Relaxed structures: BaCoSi2

In BaCoSi2, one Ba atom in 8 was replaced by Ca, Sr or Y. All runs used one cell of 32 atoms, in which the atoms and the lattice relaxed.

BaCoSi2 (Pmmn), relaxed in r2SCAN:
{"group": "Pmmn", "origin": 2, "cell": {"a": 3.882, "b": 6.441, "c": 6.468}, "sites": [["Ba", "2a", 0.25, 0.25, 0.1099], ["Co", "2b", 0.25, 0.75, 0.4194], ["Si", "4e", 0.25, 0.0552, 0.6118]]}

BaCoSi2 (Pmmn), relaxed in PBEsol:
{"group": "Pmmn", "origin": 2, "cell": {"a": 3.867, "b": 6.384, "c": 6.363}, "sites": [["Ba", "2a", 0.25, 0.25, 0.1094], ["Co", "2b", 0.25, 0.75, 0.415], ["Si", "4e", 0.25, 0.0533, 0.615]]}

BaCoSi2 (Pmmn), relaxed in r2SCAN+SOC:
{"group": "Pmmn", "origin": 2, "cell": {"a": 3.883, "b": 6.442, "c": 6.463}, "sites": [["Ba", "2a", 0.25, 0.25, 0.11], ["Co", "2b", 0.25, 0.75, 0.4195], ["Si", "4e", 0.25, 0.0554, 0.6119]]}

Ca substituting for Ba in BaCoSi2 (Pmmn), 1 in 8, relaxed in r2SCAN:
{"group": "Fmm2", "cell": {"a": 12.854, "b": 15.508, "c": 12.793}, "sites": [["Ba", "4a", 0, 0, 0.069], ["Ba", "8c", 0, 0.2498, 0.0728], ["Ba", "16e", 0.2492, 0.1253, 0.6797], ["Ca", "4a", 0, 0, 0.5517], ["Co", "8b", 0.25, 0.25, 0.4178], ["Co", "8c", 0, 0.124, 0.3372], ["Co", "8c", 0, 0.1255, 0.8324], ["Co", "8d", 0.2489, 0, 0.9145], ["Si", "8d", 0.0961, 0, 0.8135], ["Si", "8d", 0.0978, 0, 0.3187], ["Si", "16e", 0.0975, 0.249, 0.3215], ["Si", "16e", 0.1519, 0.1241, 0.4346], ["Si", "16e", 0.1523, 0.1247, 0.9306]]}

Ca substituting for Ba in BaCoSi2 (Pmmn), 1 in 8, relaxed in PBEsol:
{"group": "Fmm2", "cell": {"a": 12.742, "b": 15.454, "c": 12.584}, "sites": [["Ba", "4a", 0, 0, 0.0695], ["Ba", "8c", 0, 0.2496, 0.0725], ["Ba", "16e", 0.2499, 0.1254, 0.6793], ["Ca", "4a", 0, 0, 0.556], ["Co", "8b", 0.25, 0.25, 0.4199], ["Co", "8c", 0, 0.124, 0.3356], ["Co", "8c", 0, 0.1255, 0.8292], ["Co", "8d", 0.2488, 0, 0.9169], ["Si", "8d", 0.0972, 0, 0.8113], ["Si", "8d", 0.0987, 0, 0.3176], ["Si", "16e", 0.0985, 0.249, 0.3196], ["Si", "16e", 0.1511, 0.1247, 0.9319], ["Si", "16e", 0.1513, 0.1241, 0.4363]]}

Sr substituting for Ba in BaCoSi2 (Pmmn), 1 in 8, relaxed in r2SCAN:
{"group": "Fmm2", "cell": {"a": 12.869, "b": 15.526, "c": 12.829}, "sites": [["Ba", "4a", 0, 0, 0.0689], ["Ba", "8c", 0, 0.249, 0.0713], ["Ba", "16e", 0.25, 0.1254, 0.6799], ["Co", "8b", 0.25, 0.25, 0.4165], ["Co", "8c", 0, 0.1245, 0.3365], ["Co", "8c", 0, 0.1252, 0.8323], ["Co", "8d", 0.2494, 0, 0.9151], ["Si", "8d", 0.0969, 0, 0.815], ["Si", "8d", 0.0974, 0, 0.3194], ["Si", "16e", 0.0974, 0.2494, 0.3203], ["Si", "16e", 0.1523, 0.1246, 0.4333], ["Si", "16e", 0.1524, 0.1248, 0.9303], ["Sr", "4a", 0, 0, 0.5643]]}

Sr substituting for Ba in BaCoSi2 (Pmmn), 1 in 8, relaxed in PBEsol:
{"group": "Fmm2", "cell": {"a": 12.759, "b": 15.471, "c": 12.637}, "sites": [["Ba", "4a", 0, 0, 0.0691], ["Ba", "8c", 0, 0.2489, 0.0714], ["Ba", "16e", 0.2496, 0.1256, 0.1796], ["Co", "8b", 0.25, 0.25, 0.4186], ["Co", "8c", 0, 0.1245, 0.3346], ["Co", "8c", 0, 0.1252, 0.8299], ["Co", "8d", 0.2494, 0, 0.9172], ["Si", "8d", 0.098, 0, 0.8135], ["Si", "8d", 0.0984, 0, 0.3179], ["Si", "16e", 0.0983, 0.2495, 0.3186], ["Si", "16e", 0.1514, 0.1248, 0.9317], ["Si", "16e", 0.1515, 0.1247, 0.4348], ["Sr", "4a", 0, 0, 0.5656]]}

Y substituting for Ba in BaCoSi2 (Pmmn), 1 in 8, relaxed in r2SCAN:
{"group": "Fmm2", "cell": {"a": 12.817, "b": 15.501, "c": 12.748}, "sites": [["Ba", "4a", 0, 0, 0.0692], ["Ba", "8c", 0, 0.2488, 0.0745], ["Ba", "16e", 0.2491, 0.1254, 0.6794], ["Co", "8b", 0.25, 0.25, 0.4197], ["Co", "8c", 0, 0.124, 0.3365], ["Co", "8c", 0, 0.1256, 0.8313], ["Co", "8d", 0.2495, 0, 0.9136], ["Si", "8d", 0.0962, 0, 0.8107], ["Si", "8d", 0.0983, 0, 0.3174], ["Si", "16e", 0.0976, 0.2488, 0.3233], ["Si", "16e", 0.1501, 0.1235, 0.4373], ["Si", "16e", 0.1526, 0.124, 0.93], ["Y", "4a", 0, 0, 0.5432]]}

Y substituting for Ba in BaCoSi2 (Pmmn), 1 in 8, relaxed in PBEsol:
{"group": "Fmm2", "cell": {"a": 12.712, "b": 15.445, "c": 12.522}, "sites": [["Ba", "4a", 0, 0, 0.0686], ["Ba", "8c", 0, 0.2484, 0.0742], ["Ba", "16e", 0.2499, 0.1257, 0.6792], ["Co", "8b", 0.25, 0.25, 0.4219], ["Co", "8c", 0, 0.1238, 0.3357], ["Co", "8c", 0, 0.1256, 0.8274], ["Co", "8d", 0.2492, 0, 0.9159], ["Si", "8d", 0.0973, 0, 0.8076], ["Si", "8d", 0.099, 0, 0.3168], ["Si", "16e", 0.0986, 0.2487, 0.3213], ["Si", "16e", 0.1495, 0.1235, 0.4392], ["Si", "16e", 0.1513, 0.124, 0.931], ["Y", "4a", 0, 0, 0.5495]]}

Y substituting for Ba in BaCoSi2 (Pmmn), 1 in 8, relaxed in r2SCAN+SOC:
{"group": "Fmm2", "cell": {"a": 12.814, "b": 15.505, "c": 12.747}, "sites": [["Ba", "4a", 0, 0, 0.0689], ["Ba", "8c", 0, 0.2486, 0.0744], ["Ba", "16e", 0.2493, 0.1254, 0.6793], ["Co", "8b", 0.25, 0.25, 0.4197], ["Co", "8c", 0, 0.124, 0.3366], ["Co", "8c", 0, 0.1256, 0.831], ["Co", "8d", 0.2495, 0, 0.9136], ["Si", "8d", 0.0962, 0, 0.8107], ["Si", "8d", 0.0982, 0, 0.3178], ["Si", "16e", 0.0976, 0.2488, 0.3232], ["Si", "16e", 0.1502, 0.1235, 0.4374], ["Si", "16e", 0.1525, 0.124, 0.9301], ["Y", "4a", 0, 0, 0.5435]]}
